Computed properties of Cd7STe6 (R3m)

The starting structure is that of CdTe (F-43m), with 1/7 of the Te replaced by S in one ordered arrangement.

Method
VASP relaxed the cell in HSE06, with PBE PAW potentials (S, Cd, Te_GW), a 450 eV cutoff, Gaussian smearing of 0.02 eV, 25% exact exchange screened at 0.2 1/Å, and energies, forces and stresses corrected to twice the k-points along each axis by r2SCAN's change. A copy was also relaxed with r2SCAN (VASP).

Computing times, on virtual CPUs of a shared Intel Xeon server
Method | k-points | One run
HSE06 (VASP) | 3×3×3 | 14 min on 16 CPUs
r2SCAN (VASP) | 7×7×7 | 2.8 min on 16 CPUs
One run is the wall time to compute the 14-atom cell from scratch, at fixed geometry with those k-points, plus any analysis of its bands, orbitals and charges, which differs between methods. Semilocal runs correct the energies, forces and stresses of HSE06 (VASP) for a coarse k-mesh, and a single run's time leaves them out.

Spin-orbit coupling is left out of the properties listed below, though the crystal holds Te. The formation energy's elemental references include the S8 molecule. The HSE06 k-mesh is coarse, which can put its gap about 0.1 eV off.

Structure
data_Cd7STe6
_symmetry_space_group_name_H-M 'R3m'
_symmetry_Int_Tables_number 160
_cell_length_a 4.573
_cell_length_b 4.573
_cell_length_c 78.477
_cell_angle_alpha 90
_cell_angle_beta 90
_cell_angle_gamma 120
loop_
_atom_site_label
_atom_site_fract_x
_atom_site_fract_y
_atom_site_fract_z
S1 0 0 0.8933
Cd1 0 0 0.9988
Cd2 0 0 0.7143
Cd3 0 0 0.4298
Cd4 0 0 0.1453
Cd5 0 0 0.8608
Cd6 0 0 0.5679
Cd7 0 0 0.2834
Te1 0 0 0.035
Te2 0 0 0.7505
Te3 0 0 0.4659
Te4 0 0 0.1814
Te5 0 0 0.6041
Te6 0 0 0.3195

Stability
At 0 K, the machine-learned potential PET-OMAD-S finds no imaginary vibration in a supercell of 56 atoms.

Properties
Property | Method and value
Band gap (eV) | HSE06 gives 1.21, r2SCAN gives 0.79
Formation energy (eV/atom) | HSE06 gives −0.586, r2SCAN gives −0.574
Volume per atom (Å³) | HSE06 gives 33.84, r2SCAN gives 33.76

In HSE06 the gap is direct; the valence edge is mainly Te p. optPBE-vdW typically makes a semiconductor's gap 1.0 eV too narrow. OptPBE-vdW in the program VASP disagrees on the band gap, giving 0.33 eV. PBEsol in the program VASP disagrees on the band gap, giving 0.33 eV.